Computed properties of Hf5ScRu4Ga2 (I4/mmm)

This crystal was built from Sc3Ru2Ga (P4/mmm) by replacing 83.3% of the Sc by Hf in an ordered pattern.

We optimised the atoms and lattice with plane-wave r2SCAN in our DFT code, keeping the symmetry. For comparison we relaxed it with PBEsol (our DFT code) and the machine-learned potential PET-OMat-S.

Computing times, on virtual CPUs of a shared AMD EPYC server
Method | k-points | One run
r2SCAN (our DFT code) | 6×6×6 | 95 s on 1 CPU
PBEsol (our DFT code) | 6×6×6 | 47 s on 1 CPU
OFR2 (VASP) | 6×6×6 | not given
r2SCAN+D3(BJ) (our DFT code) | 6×6×6 | 51 s on 1 CPU
PET-OMat-S | n/a | under 1 s on 1 CPU
One run is the wall time to compute the 12-atom cell from scratch, at fixed geometry with those k-points, plus any analysis of its bands, orbitals and charges, which differs between methods.

The density of states is a broadened average over interpolated bands, and can be 20% or more from the value at the Fermi level itself.

{"space_group": "I4/mmm (No. 139)", "abc_angstrom": [4.626, 4.626, 19.33], "angles": [90, 90, 90], "sites": [["Hf", "2a", 0, 0, 0], ["Sc", "2b", 0, 0, 0.5], ["Hf", "4e", 0, 0, 0.1626], ["Hf", "4e", 0, 0, 0.3375], ["Ga", "4d", 0, 0.5, 0.25], ["Ru", "8g", 0, 0.5, 0.085]]}

Formation energy (eV/atom): r2SCAN gives −0.687, PBEsol gives −0.625, PET-OMat-S gives −0.614
Volume per atom (Å³): r2SCAN gives 17.23, PBEsol gives 16.88, PET-OMat-S gives 17.48
Bulk modulus (GPa): PBEsol gives 166, PET-OMat-S gives 147
Density of states within 0.4 eV of E_F (states/eV per atom): r2SCAN gives 0.47, PBEsol gives 0.49
Shear modulus (GPa): PBEsol gives 71, PET-OMat-S gives 66
Debye temperature from elasticity (K): PBEsol gives 313, PET-OMat-S gives 304

It has no band gap in r2SCAN, and the states at the Fermi level are mainly Ru d and Hf d.

At 0 K, r2SCAN finds no imaginary vibration at the zone centre. Its r2SCAN energy of mixing from Sc3Ru2Ga and Hf3Ru2Ga in the P4/mmm structure is −18 meV/atom.